Relaxed structures: Sc2NiAl8

One point defect at a time was put into Sc2NiAl8: Ni-on-Al antisite (site 3 of 3); Ni-on-Sc antisite; Ni interstitial. The perfect cell has 44 atoms. Its lattice was held, and the atoms relaxed.

A neutral Ni-on-Al antisite (site 3 of 3) in Sc2NiAl8 (P4/mmm), 44-atom cell, relaxed in r2SCAN:
44
Lattice="0 8.2222 0 -8.2222 0 0 4.1111 4.1111 10.6831" pbc="T T T"
Ni -4.111 0.009 0.015
Ni -4.111 4.102 0.015
Al -4.111 2.056 1.326
Al -6.255 3.953 1.29
Al -1.967 3.953 1.29
Al -4.111 6.167 1.304
Al 0 6.167 1.3
Al -6.255 8.38 1.29
Al -1.967 8.38 1.29
Ni 0 2.056 1.545
Al -6.238 2.056 3.245
Al -1.984 2.056 3.245
Al -6.167 6.167 3.246
Al -2.055 6.167 3.246
Sc -4.111 4.116 3.288
Sc 0 4.145 3.325
Sc -4.111 8.217 3.288
Sc 0 8.188 3.325
Al -4.111 2.056 5.312
Al 0 2.056 5.336
Al -6.162 4.113 5.327
Al -2.06 4.113 5.327
Al -4.111 6.167 5.337
Al 0 6.167 5.349
Al -6.162 8.221 5.327
Al -2.06 8.221 5.327
Sc -4.111 4.125 7.375
Sc 0 4.116 7.361
Al -2.067 6.167 7.43
Al 2.067 6.167 7.43
Sc -4.111 8.208 7.375
Sc 0 8.217 7.361
Al -2.057 10.278 7.382
Al 2.057 10.278 7.382
Al -4.111 10.278 9.339
Al -2.05 4.094 9.362
Al 2.05 4.094 9.362
Al 0 6.167 9.373
Al -2.05 8.239 9.362
Al 2.05 8.239 9.362
Al 0 10.278 9.367
Al -4.111 6.167 9.636
Ni -4.111 8.296 10.628
Ni -4.111 12.26 10.628

A neutral Ni-on-Al antisite (site 3 of 3) in Sc2NiAl8 (P4/mmm), 44-atom cell, relaxed in PBEsol:
44
Lattice="0 8.1943 0 -8.1943 0 0 4.0972 4.0972 10.6652" pbc="T T T"
Ni -4.097 0.01 0.017
Ni -4.097 4.087 0.017
Al -4.097 2.049 1.332
Al -6.236 3.93 1.291
Al -1.959 3.93 1.291
Al -4.097 6.146 1.307
Al 0 6.146 1.303
Al -6.236 8.361 1.291
Al -1.959 8.361 1.291
Ni 0 2.049 1.543
Al -6.146 6.146 3.242
Al -2.048 6.146 3.242
Al -6.22 2.049 3.251
Al -1.974 2.049 3.251
Sc -4.097 4.101 3.284
Sc 0 4.131 3.322
Sc -4.097 8.19 3.284
Sc 0 8.161 3.322
Al -4.097 2.049 5.301
Al 0 2.049 5.33
Al -6.141 4.101 5.317
Al -2.053 4.101 5.317
Al -4.097 6.146 5.328
Al 0 6.146 5.34
Al -6.141 8.19 5.317
Al -2.053 8.19 5.317
Sc 0 4.103 7.346
Sc 0 8.189 7.346
Sc -4.097 4.111 7.36
Al -2.062 6.146 7.413
Al 2.062 6.146 7.413
Sc -4.097 8.181 7.36
Al -2.05 10.243 7.362
Al 2.05 10.243 7.362
Al -2.041 4.077 9.341
Al 2.041 4.077 9.341
Al -2.041 8.214 9.341
Al 2.041 8.214 9.341
Al -4.097 10.243 9.316
Al 0 10.243 9.347
Al 0 6.146 9.355
Al -4.097 6.146 9.622
Ni -4.097 8.267 10.611
Ni -4.097 12.218 10.611

A neutral Ni-on-Sc antisite in Sc2NiAl8 (P4/mmm), 44-atom cell, relaxed in r2SCAN:
{"group": "I4mm", "cell": {"a": 8.222, "c": 21.366}, "sites": [["Al", "8c", 0.2411, 0.2411, 0.1523], ["Al", "8c", 0.2497, 0.2497, 0.3453], ["Al", "8d", 0, 0.2422, 0.0619], ["Al", "8d", 0, 0.25, 0.4383], ["Al", "8d", 0, 0.2512, 0.9376], ["Al", "8d", 0, 0.2515, 0.2489], ["Al", "8d", 0, 0.2518, 0.7479], ["Al", "8d", 0, 0.2524, 0.5617], ["Ni", "2a", 0, 0, 0.1931], ["Ni", "2a", 0, 0, 0.5011], ["Ni", "2a", 0, 0, 0.9959], ["Ni", "4b", 0, 0.5, 0.4991], ["Sc", "2a", 0, 0, 0.3444], ["Sc", "2a", 0, 0, 0.654], ["Sc", "2a", 0, 0, 0.8426], ["Sc", "4b", 0, 0.5, 0.1536], ["Sc", "4b", 0, 0.5, 0.3439]]}

A neutral Ni-on-Sc antisite in Sc2NiAl8 (P4/mmm), 44-atom cell, relaxed in PBEsol:
{"group": "I4mm", "cell": {"a": 8.194, "c": 21.33}, "sites": [["Al", "8c", 0.2408, 0.2408, 0.1526], ["Al", "8c", 0.2497, 0.2497, 0.3451], ["Al", "8d", 0, 0.2423, 0.0621], ["Al", "8d", 0, 0.2499, 0.4382], ["Al", "8d", 0, 0.2512, 0.9373], ["Al", "8d", 0, 0.2516, 0.7478], ["Al", "8d", 0, 0.2516, 0.2491], ["Al", "8d", 0, 0.2525, 0.562], ["Ni", "2a", 0, 0, 0.1919], ["Ni", "2a", 0, 0, 0.5014], ["Ni", "2a", 0, 0, 0.9957], ["Ni", "4b", 0, 0.5, 0.4991], ["Sc", "2a", 0, 0, 0.3444], ["Sc", "2a", 0, 0, 0.6541], ["Sc", "2a", 0, 0, 0.8425], ["Sc", "4b", 0, 0.5, 0.1538], ["Sc", "4b", 0, 0.5, 0.3438]]}

A neutral Ni interstitial in Sc2NiAl8 (P4/mmm), 44-atom cell, relaxed in r2SCAN:
{"group": "I4/mmm", "cell": {"a": 8.222, "c": 21.366}, "sites": [["Al", "4e", 0, 0, 0.1524], ["Al", "4e", 0, 0, 0.347], ["Al", "8g", 0, 0.5, 0.1549], ["Al", "16n", 0, 0.2489, 0.2498], ["Al", "16n", 0, 0.2519, 0.4384], ["Al", "16n", 0, 0.2526, 0.0632], ["Ni", "2a", 0, 0, 0], ["Ni", "8h", 0.2492, 0.2492, 0], ["Sc", "16m", 0.2482, 0.2482, 0.3437]]}

A neutral Ni interstitial in Sc2NiAl8 (P4/mmm), 44-atom cell, relaxed in PBEsol:
{"group": "I4/mmm", "cell": {"a": 8.194, "c": 21.33}, "sites": [["Al", "4e", 0, 0, 0.1527], ["Al", "4e", 0, 0, 0.3468], ["Al", "8g", 0, 0.5, 0.1554], ["Al", "16n", 0, 0.2488, 0.2498], ["Al", "16n", 0, 0.2516, 0.4382], ["Al", "16n", 0, 0.2539, 0.0635], ["Ni", "2a", 0, 0, 0], ["Ni", "8h", 0.2486, 0.2486, 0], ["Sc", "16m", 0.2482, 0.2482, 0.3437]]}
